Relaxed structures: InGa2

In InGa2, one In atom in 8 was replaced by Zn, Hg or Pb. All runs used one cell of 24 atoms, in which the atoms and the lattice relaxed.

InGa2 (Fd-3m), relaxed in BEEF-vdW (VASP):
{"group": "Fd-3m", "origin": 2, "cell": {"a": 8.218}, "sites": [["Ga", "16d", 0, 0, 0.5], ["In", "8a", 0.125, 0.125, 0.125]]}

InGa2 (Fd-3m), relaxed in r2SCAN+rVV10 (our DFT code):
{"group": "Fd-3m", "origin": 2, "cell": {"a": 7.914}, "sites": [["Ga", "16d", 0, 0, 0.5], ["In", "8a", 0.125, 0.125, 0.125]]}

InGa2 (Fd-3m), relaxed in HSEsol (our DFT code):
{"group": "Fd-3m", "origin": 2, "cell": {"a": 7.927}, "sites": [["Ga", "16d", 0, 0, 0.5], ["In", "8a", 0.125, 0.125, 0.125]]}

Hg substituting for In in InGa2 (Fd-3m), 1 in 8, relaxed in r2SCAN (our DFT code):
{"group": "P-43m", "cell": {"a": 7.966}, "sites": [["Ga", "4e", 0.3757, 0.3757, 0.6243], ["Ga", "12i", 0.1261, 0.1261, 0.6237], ["Hg", "1a", 0, 0, 0], ["In", "3c", 0, 0.5, 0.5], ["In", "4e", 0.2457, 0.2457, 0.2457]]}

Hg substituting for In in InGa2 (Fd-3m), 1 in 8, relaxed in PBEsol (our DFT code):
{"group": "P-43m", "cell": {"a": 7.918}, "sites": [["Ga", "4e", 0.375, 0.375, 0.625], ["Ga", "12i", 0.1249, 0.1249, 0.6256], ["Hg", "1a", 0, 0, 0], ["In", "3c", 0, 0.5, 0.5], ["In", "4e", 0.2468, 0.2468, 0.2468]]}

Hg substituting for In in InGa2 (Fd-3m), 1 in 8, relaxed in BEEF-vdW (VASP):
{"group": "P-43m", "cell": {"a": 8.185}, "sites": [["Ga", "4e", 0.3753, 0.3753, 0.6247], ["Ga", "12i", 0.1254, 0.1254, 0.6248], ["Hg", "1a", 0, 0, 0], ["In", "3c", 0, 0.5, 0.5], ["In", "4e", 0.2482, 0.2482, 0.2482]]}

Hg substituting for In in InGa2 (Fd-3m), 1 in 8, relaxed in r2SCAN+rVV10 (our DFT code):
{"group": "P-43m", "cell": {"a": 7.912}, "sites": [["Ga", "4e", 0.3755, 0.3755, 0.6245], ["Ga", "12i", 0.1258, 0.1258, 0.6243], ["Hg", "1a", 0, 0, 0], ["In", "3c", 0, 0.5, 0.5], ["In", "4e", 0.246, 0.246, 0.246]]}

Hg substituting for In in InGa2 (Fd-3m), 1 in 8, relaxed in HSEsol (our DFT code):
{"group": "P-43m", "cell": {"a": 7.919}, "sites": [["Ga", "4e", 0.375, 0.375, 0.625], ["Ga", "12i", 0.1249, 0.1249, 0.6254], ["Hg", "1a", 0, 0, 0], ["In", "3c", 0, 0.5, 0.5], ["In", "4e", 0.247, 0.247, 0.247]]}

Hg substituting for In in InGa2 (Fd-3m), 1 in 8, relaxed in HSE06 (our DFT code):
{"group": "P-43m", "cell": {"a": 8.037}, "sites": [["Ga", "4e", 0.3751, 0.3751, 0.6249], ["Ga", "12i", 0.1252, 0.1252, 0.625], ["Hg", "1a", 0, 0, 0], ["In", "3c", 0, 0.5, 0.5], ["In", "4e", 0.2472, 0.2472, 0.2472]]}

Pb substituting for In in InGa2 (Fd-3m), 1 in 8, relaxed in r2SCAN (our DFT code) (doubtful: the k-mesh, or the interpolation on it, may be too coarse):
{"group": "P-43m", "cell": {"a": 8.001}, "sites": [["Ga", "4e", 0.3764, 0.3764, 0.6236], ["Ga", "12i", 0.1285, 0.1285, 0.6192], ["In", "3c", 0, 0.5, 0.5], ["In", "4e", 0.2514, 0.2514, 0.2514], ["Pb", "1a", 0, 0, 0]]}

Pb substituting for In in InGa2 (Fd-3m), 1 in 8, relaxed in PBEsol (our DFT code) (doubtful: the k-mesh, or the interpolation on it, may be too coarse):
{"group": "P-43m", "cell": {"a": 7.956}, "sites": [["Ga", "4e", 0.376, 0.376, 0.624], ["Ga", "12i", 0.1277, 0.1277, 0.6205], ["In", "3c", 0, 0.5, 0.5], ["In", "4e", 0.2512, 0.2512, 0.2512], ["Pb", "1a", 0, 0, 0]]}

Pb substituting for In in InGa2 (Fd-3m), 1 in 8, relaxed in BEEF-vdW (VASP) (doubtful: the k-mesh, or the interpolation on it, may be too coarse):
{"group": "P-43m", "cell": {"a": 8.246}, "sites": [["Ga", "4e", 0.3761, 0.3761, 0.6239], ["Ga", "12i", 0.1281, 0.1281, 0.6202], ["In", "3c", 0, 0.5, 0.5], ["In", "4e", 0.251, 0.251, 0.251], ["Pb", "1a", 0, 0, 0]]}

Pb substituting for In in InGa2 (Fd-3m), 1 in 8, relaxed in r2SCAN+rVV10 (our DFT code) (doubtful: the k-mesh, or the interpolation on it, may be too coarse):
{"group": "P-43m", "cell": {"a": 7.945}, "sites": [["Ga", "4e", 0.3762, 0.3762, 0.6238], ["Ga", "12i", 0.1281, 0.1281, 0.6197], ["In", "3c", 0, 0.5, 0.5], ["In", "4e", 0.2515, 0.2515, 0.2515], ["Pb", "1a", 0, 0, 0]]}

Pb substituting for In in InGa2 (Fd-3m), 1 in 8, relaxed in HSEsol (our DFT code) (doubtful: the k-mesh, or the interpolation on it, may be too coarse):
{"group": "P-43m", "cell": {"a": 7.954}, "sites": [["Ga", "4e", 0.3761, 0.3761, 0.6239], ["Ga", "12i", 0.1277, 0.1277, 0.6204], ["In", "3c", 0, 0.5, 0.5], ["In", "4e", 0.2511, 0.2511, 0.2511], ["Pb", "1a", 0, 0, 0]]}

Pb substituting for In in InGa2 (Fd-3m), 1 in 8, relaxed in HSE06 (our DFT code) (doubtful: the k-mesh, or the interpolation on it, may be too coarse):
{"group": "P-43m", "cell": {"a": 8.074}, "sites": [["Ga", "4e", 0.3764, 0.3764, 0.6236], ["Ga", "12i", 0.1283, 0.1283, 0.6197], ["In", "3c", 0, 0.5, 0.5], ["In", "4e", 0.2508, 0.2508, 0.2508], ["Pb", "1a", 0, 0, 0]]}
